Relaxed structures: GeSiN2O

One point defect at a time was put into GeSiN2O: N vacancy (next to 2 Ge and 1 Si); Si-on-Ge antisite. The perfect cell has 30 atoms. Its lattice was held, and the atoms relaxed.

GeSiN2O (P1), relaxed in r2SCAN (VASP):
30
Lattice="2.8167 -4.4998 4.9821 2.8167 4.6259 4.9878 -5.6334 0.0631 4.9849" pbc="T T T"
O -1.281 0.073 1.463
Ge 0.887 -1.577 3.61
Si 0.842 1.635 3.64
O -4.351 0.105 3.955
O 1.282 0.105 3.955
N -0.769 -1.897 4.321
N 2.048 2.666 4.324
N 2.17 -2.576 4.447
N -0.646 1.987 4.45
Si 1.975 -2.896 6.13
Ge -0.887 -1.546 6.102
Si -0.842 1.667 6.132
Ge 1.929 3.017 6.105
O -1.281 0.136 6.448
N 0.769 -1.866 6.814
N -2.048 2.697 6.817
N 3.585 2.697 6.817
N -2.171 -2.545 6.94
N 3.463 -2.545 6.94
N 0.646 2.018 6.942
Si -1.975 -2.864 8.622
Ge 0.887 -1.514 8.595
Si 0.842 1.699 8.625
Ge -1.93 3.049 8.598
O 1.282 0.168 8.94
N -0.769 -1.834 9.306
N -0.646 2.05 9.435
Ge -0.887 -1.483 11.087
Si -0.842 1.73 11.117
O -1.281 0.199 11.433

GeSiN2O (started in P1), relaxed in PBEsol (VASP) (doubtful: it relaxed to a cell whose proportions differ from the given one's by over 8%):
{"group": "Cc", "cell": {"a": 9.148, "b": 5.646, "c": 4.991, "beta": 90.69}, "sites": [["Ge", "4a", 0.3224, 0.3424, 0.7759], ["N", "4a", 0.2116, 0.115, 0.6086], ["N", "4a", 0.2864, 0.364, 0.1332], ["O", "4a", 0.0057, 0.2291, 0.2046], ["Si", "4a", 0.1739, 0.1498, 0.2704]]}

A neutral N vacancy (next to 2 Ge and 1 Si) in GeSiN2O (P1), 30-atom cell, spin-polarized, relaxed in r2SCAN (VASP):
29
Lattice="2.8167 -4.4998 4.9821 2.8167 4.6259 4.9878 -5.6334 0.0631 4.9849" pbc="T T T"
O -1.254 0.128 1.589
Ge 0.882 -1.565 3.642
Si 0.967 1.648 3.577
O 1.361 0.134 3.984
N -0.783 -1.886 4.352
N -0.477 2.093 4.437
N 2.177 -2.552 4.467
Si 1.992 -2.863 6.145
Ge -0.884 -1.53 6.13
Si -0.776 1.7 6.117
Ge 1.935 3.067 6.105
O -1.269 0.172 6.385
N -2.005 2.729 6.743
N 0.804 -1.804 6.808
N -2.167 -2.563 6.934
N 3.514 -2.523 6.905
N 3.59 2.686 6.866
N 0.667 2.025 6.98
Si -2.005 -2.95 8.61
Ge 0.938 -1.506 8.591
Ge -2.183 2.868 8.587
Si 0.793 1.728 8.657
O 1.198 0.185 9.008
N -0.712 -1.982 9.266
N -0.731 2.059 9.436
Ge -0.839 -1.49 11.011
Si -0.858 1.731 11.121
O -1.283 0.179 11.388
O 0.993 0.098 13.917

A neutral N vacancy (next to 2 Ge and 1 Si) in GeSiN2O (P1), 30-atom cell, spin-polarized, relaxed in PBEsol (VASP) (doubtful: it relaxed to a cell whose proportions differ from the given one's by over 8%):
29
Lattice="2.823 -4.5139 4.9905 2.823 4.6343 4.9906 -5.646 0.0602 4.9905" pbc="T T T"
O -1.263 0.121 1.588
Ge 0.883 -1.565 3.645
Si 0.976 1.654 3.585
O 1.377 0.134 3.998
N -0.782 -1.89 4.357
N -0.48 2.097 4.437
N 2.181 -2.554 4.47
Ge -0.886 -1.538 6.138
Si -0.78 1.695 6.121
Ge 1.938 3.065 6.094
Si 1.996 -2.878 6.152
O -1.287 0.164 6.398
N -2.011 2.735 6.747
N 0.803 -1.813 6.818
N -2.169 -2.575 6.939
N 3.523 -2.53 6.914
N 3.594 2.69 6.869
N 0.671 2.022 6.981
Si -2.01 -2.962 8.621
Ge 0.941 -1.512 8.602
Ge -2.183 2.872 8.592
Si 0.797 1.724 8.664
O 1.211 0.177 9.03
N -0.711 -1.99 9.277
N -0.734 2.058 9.44
Ge -0.843 -1.498 11.023
Si -0.862 1.727 11.131
O -1.295 0.17 11.411
O 0.996 0.088 13.949

A neutral Si-on-Ge antisite in GeSiN2O (P1), 30-atom cell, relaxed in r2SCAN (VASP):
30
Lattice="2.8167 -4.4998 4.9821 2.8167 4.6259 4.9878 -5.6334 0.0631 4.9849" pbc="T T T"
O -1.171 0.087 1.501
Ge 0.876 -1.585 3.605
Si 0.839 1.663 3.612
O 1.263 0.115 3.874
N -0.779 -1.898 4.327
N 2.04 2.671 4.333
N -0.649 1.997 4.442
N 2.159 -2.567 4.458
Si 2.005 -2.863 6.146
Ge -0.889 -1.55 6.107
Si -0.867 1.677 6.125
Ge 1.93 3.014 6.11
O -1.26 0.137 6.451
N 0.758 -1.883 6.839
N 3.559 2.593 6.835
N -2.128 2.663 6.797
N 3.51 -2.446 6.911
N 0.609 2.065 6.946
N -2.178 -2.527 6.963
Ge 0.856 -1.514 8.621
Si 0.823 1.712 8.62
Ge -1.949 3.047 8.581
Si -1.975 -2.852 8.651
O -1.544 -4.397 8.914
O 1.259 0.177 8.917
N -0.771 -1.859 9.409
N -0.664 2.054 9.436
Si -0.868 -1.478 11.095
Si -0.83 1.694 11.116
O -1.146 0.111 11.348

A neutral Si-on-Ge antisite in GeSiN2O (P1), 30-atom cell, relaxed in PBEsol (VASP) (doubtful: it relaxed to a cell whose proportions differ from the given one's by over 8%):
30
Lattice="2.823 -4.5139 4.9905 2.823 4.6343 4.9906 -5.646 0.0602 4.9905" pbc="T T T"
O -1.193 0.084 1.514
Ge 0.879 -1.589 3.61
Si 0.843 1.661 3.614
O -4.356 0.098 3.939
O 1.278 0.11 3.893
N -0.777 -1.902 4.332
N 2.047 2.678 4.334
N -0.652 2 4.441
N 2.163 -2.578 4.459
Ge -0.891 -1.555 6.114
Si -0.87 1.674 6.129
Ge 1.933 3.021 6.114
Si 2.005 -2.878 6.153
O -1.274 0.13 6.468
N 0.757 -1.887 6.847
N 3.565 2.604 6.839
N -2.133 2.666 6.803
N 3.516 -2.461 6.916
N 0.613 2.064 6.948
N -2.182 -2.535 6.967
Ge 0.859 -1.52 8.631
Si 0.828 1.708 8.627
Ge -1.952 3.051 8.587
Si -1.977 -2.868 8.659
O 1.274 0.169 8.938
N -0.769 -1.869 9.416
N -0.666 2.054 9.44
Si -0.872 -1.489 11.108
Si -0.835 1.693 11.125
O -1.159 0.106 11.369
